Relaxed structures: CdAs2

Superlattices of CdAs2 and ZnAs2 were built with (001) interfaces. Each has n planes of Cd and then n of Zn, and n was varied. Each stands free: its atoms and lattice relaxed, so the two kinds of layer share one in-plane lattice. The two pure crystals are given unstrained, in the same structure.

CdAs2 (I4122), relaxed in PBEsol (VASP):
{"group": "I4_122", "cell": {"a": 7.96, "c": 4.672}, "sites": [["As", "8f", 0.0583, 0.25, 0.625], ["Cd", "4a", 0, 0, 0]]}

CdAs2 (I4122), relaxed in LDA (Quantum ESPRESSO):
{"group": "I4_122", "cell": {"a": 7.869, "c": 4.626}, "sites": [["As", "8f", 0.0568, 0.25, 0.625], ["Cd", "4a", 0, 0, 0]]}

CdAs2 (I4122), relaxed in OFR2 (VASP):
{"group": "I4_122", "cell": {"a": 7.97, "c": 4.683}, "sites": [["As", "8f", 0.0595, 0.25, 0.625], ["Cd", "4a", 0, 0, 0]]}

CdAs2 (I4122), relaxed in CAM-B3LYP (VASP):
{"group": "I4_122", "cell": {"a": 8.116, "c": 4.696}, "sites": [["As", "8f", 0.0654, 0.25, 0.625], ["Cd", "4a", 0, 0, 0]]}

CdAs2 (I4122), relaxed in optB88-vdW (SIESTA):
{"group": "I4_122", "cell": {"a": 8.119, "c": 4.818}, "sites": [["As", "8f", 0.0577, 0.25, 0.625], ["Cd", "4a", 0, 0, 0]]}

ZnCdAs4 (F222), 1 + 1 superlattice, relaxed in PBEsol (VASP):
{"group": "F222", "cell": {"a": 4.517, "b": 10.724, "c": 11.245}, "sites": [["As", "16k", 0.1351, 0.1466, 0.5948], ["Cd", "4c", 0.25, 0.25, 0.25], ["Zn", "4a", 0, 0, 0]]}

ZnCdAs4 (F222), 1 + 1 superlattice, relaxed in LDA (Quantum ESPRESSO):
{"group": "F222", "cell": {"a": 4.47, "b": 10.611, "c": 11.107}, "sites": [["As", "16k", 0.1354, 0.1458, 0.5956], ["Cd", "4c", 0.25, 0.25, 0.25], ["Zn", "4a", 0, 0, 0]]}

ZnCdAs4 (F222), 1 + 1 superlattice, relaxed in r2SCAN (GPAW):
{"group": "F222", "cell": {"a": 4.544, "b": 10.824, "c": 11.37}, "sites": [["As", "16k", 0.1357, 0.1484, 0.5929], ["Cd", "4c", 0.25, 0.25, 0.25], ["Zn", "4a", 0, 0, 0]]}

ZnCdAs4 (F222), 1 + 1 superlattice, relaxed in OFR2 (VASP):
{"group": "F222", "cell": {"a": 4.524, "b": 10.737, "c": 11.268}, "sites": [["As", "16k", 0.1357, 0.1472, 0.594], ["Cd", "4c", 0.25, 0.25, 0.25], ["Zn", "4a", 0, 0, 0]]}

ZnCdAs4 (F222), 1 + 1 superlattice, relaxed in CAM-B3LYP (VASP):
{"group": "F222", "cell": {"a": 4.551, "b": 10.938, "c": 11.476}, "sites": [["As", "16k", 0.1341, 0.1509, 0.5912], ["Cd", "4c", 0.25, 0.25, 0.25], ["Zn", "4a", 0, 0, 0]]}

ZnCdAs4 (F222), 1 + 1 superlattice, relaxed in optB88-vdW (SIESTA):
{"group": "F222", "cell": {"a": 4.661, "b": 11.008, "c": 11.476}, "sites": [["As", "16k", 0.1347, 0.1471, 0.5951], ["Cd", "4c", 0.25, 0.25, 0.25], ["Zn", "4a", 0, 0, 0]]}

ZnCdAs4 (P2221), 2 + 2 superlattice, relaxed in OFR2 (VASP):
{"group": "P222_1", "cell": {"a": 4.52, "b": 7.854, "c": 7.713}, "sites": [["As", "2c", 0, 0.4323, 0.25], ["As", "2d", 0.5, 0.0447, 0.25], ["As", "4e", 0.2364, 0.2346, 0.0502], ["Cd", "2b", 0.3936, 0.5, 0.5], ["Zn", "2a", 0.1386, 0, 0.5]]}

ZnCdAs4 (P2221), 2 + 2 superlattice, relaxed in optB88-vdW (SIESTA):
{"group": "P222_1", "cell": {"a": 4.662, "b": 8.004, "c": 7.906}, "sites": [["As", "2c", 0, 0.4362, 0.25], ["As", "2d", 0.5, 0.0444, 0.25], ["As", "4e", 0.2377, 0.2368, 0.0501], ["Cd", "2b", 0.3909, 0.5, 0.5], ["Zn", "2a", 0.1376, 0, 0.5]]}

ZnAs2 (I4122), relaxed in PBEsol (VASP):
{"group": "I4_122", "cell": {"a": 7.57, "c": 4.368}, "sites": [["As", "8f", 0.0451, 0.25, 0.625], ["Zn", "4a", 0, 0, 0]]}

ZnAs2 (I4122), relaxed in OFR2 (VASP):
{"group": "I4_122", "cell": {"a": 7.58, "c": 4.374}, "sites": [["As", "8f", 0.0467, 0.25, 0.625], ["Zn", "4a", 0, 0, 0]]}

ZnAs2 (I4122), relaxed in optB88-vdW (SIESTA):
{"group": "I4_122", "cell": {"a": 7.769, "c": 4.507}, "sites": [["As", "8f", 0.0459, 0.25, 0.625], ["Zn", "4a", 0, 0, 0]]}
